Relaxed structures: MgAg2SnS4

In MgAg2SnS4, a fraction x of the Ag atoms was replaced by Na. Every composition used one cell of 8 atoms with 2 of these sites, and the atoms and the lattice relaxed.

MgAg2SnS4 (I-4), relaxed in HSE06 (our DFT code):
{"group": "I-4", "cell": {"a": 5.858, "c": 11.242}, "sites": [["Ag", "2a", 0, 0, 0], ["Ag", "2d", 0, 0.5, 0.75], ["Mg", "2b", 0, 0, 0.5], ["S", "8g", 0.2277, 0.255, 0.3742], ["Sn", "2c", 0, 0.5, 0.25]]}

MgAg2SnS4 (I-4), relaxed in vdW-DF3-opt2 (Quantum ESPRESSO):
{"group": "I-4", "cell": {"a": 5.807, "c": 11.258}, "sites": [["Ag", "2a", 0, 0, 0], ["Ag", "2d", 0, 0.5, 0.75], ["Mg", "2b", 0, 0, 0.5], ["S", "8g", 0.2351, 0.252, 0.3754], ["Sn", "2c", 0, 0.5, 0.25]]}

MgAg2SnS4 (I-4), relaxed in r2SCAN+D3(BJ) (our DFT code):
{"group": "I-4", "cell": {"a": 5.808, "c": 11.144}, "sites": [["Ag", "2a", 0, 0, 0], ["Ag", "2d", 0, 0.5, 0.75], ["Mg", "2b", 0, 0, 0.5], ["S", "8g", 0.2314, 0.2533, 0.3748], ["Sn", "2c", 0, 0.5, 0.25]]}

MgAg2SnS4 (I-4), relaxed in vdW-DF-cx (SIESTA):
{"group": "I-4", "cell": {"a": 5.816, "c": 11.297}, "sites": [["Ag", "2a", 0, 0, 0], ["Ag", "2d", 0, 0.5, 0.75], ["Mg", "2b", 0, 0, 0.5], ["S", "8g", 0.2401, 0.2522, 0.3753], ["Sn", "2c", 0, 0.5, 0.25]]}

MgNaAgSnS4 (I-4), relaxed in PBEsol (our DFT code):
{"group": "I-4", "cell": {"a": 5.889, "c": 11.271}, "sites": [["Ag", "2d", 0, 0.5, 0.75], ["Mg", "2b", 0, 0, 0.5], ["Na", "2a", 0, 0, 0], ["S", "8g", 0.224, 0.2428, 0.369], ["Sn", "2c", 0, 0.5, 0.25]]}

MgNaAgSnS4 (I-4), relaxed in LDA (Quantum ESPRESSO):
{"group": "I-4", "cell": {"a": 5.797, "c": 11.18}, "sites": [["Ag", "2d", 0, 0.5, 0.75], ["Mg", "2b", 0, 0, 0.5], ["Na", "2a", 0, 0, 0], ["S", "8g", 0.227, 0.2418, 0.3696], ["Sn", "2c", 0, 0.5, 0.25]]}

MgNaAgSnS4 (I-4), relaxed in vdW-DF3-opt2 (Quantum ESPRESSO):
{"group": "I-4", "cell": {"a": 5.955, "c": 11.185}, "sites": [["Ag", "2d", 0, 0.5, 0.75], ["Mg", "2b", 0, 0, 0.5], ["Na", "2a", 0, 0, 0], ["S", "8g", 0.2228, 0.2447, 0.3711], ["Sn", "2c", 0, 0.5, 0.25]]}

MgNaAgSnS4 (I-4), relaxed in r2SCAN+D3(BJ) (our DFT code):
{"group": "I-4", "cell": {"a": 5.947, "c": 11.059}, "sites": [["Ag", "2d", 0, 0.5, 0.75], ["Mg", "2b", 0, 0, 0.5], ["Na", "2a", 0, 0, 0], ["S", "8g", 0.2204, 0.2467, 0.371], ["Sn", "2c", 0, 0.5, 0.25]]}

MgNaAgSnS4 (I-4), relaxed in vdW-DF-cx (SIESTA):
{"group": "I-4", "cell": {"a": 5.993, "c": 11.19}, "sites": [["Ag", "2d", 0, 0.5, 0.75], ["Mg", "2b", 0, 0, 0.5], ["Na", "2a", 0, 0, 0], ["S", "8g", 0.2257, 0.2433, 0.3702], ["Sn", "2c", 0, 0.5, 0.25]]}

MgNa2SnS4 (I-4), relaxed in HSE06 (our DFT code) (doubtful: two programs disagree under PBEsol):
{"group": "I-4", "cell": {"a": 6.397, "c": 10.174}, "sites": [["Mg", "2b", 0, 0, 0.5], ["Na", "2a", 0, 0, 0], ["Na", "2d", 0, 0.5, 0.75], ["S", "8g", 0.2026, 0.2592, 0.3776], ["Sn", "2c", 0, 0.5, 0.25]]}

MgNa2SnS4 (I-4), relaxed in vdW-DF3-opt2 (Quantum ESPRESSO) (doubtful: it relaxed to a cell whose proportions differ from the given one's by over 8%):
{"group": "I-4", "cell": {"a": 6.55, "c": 9.421}, "sites": [["Mg", "2b", 0, 0, 0.5], ["Na", "2a", 0, 0, 0], ["Na", "2d", 0, 0.5, 0.75], ["S", "8g", 0.2063, 0.2591, 0.3817], ["Sn", "2c", 0, 0.5, 0.25]]}
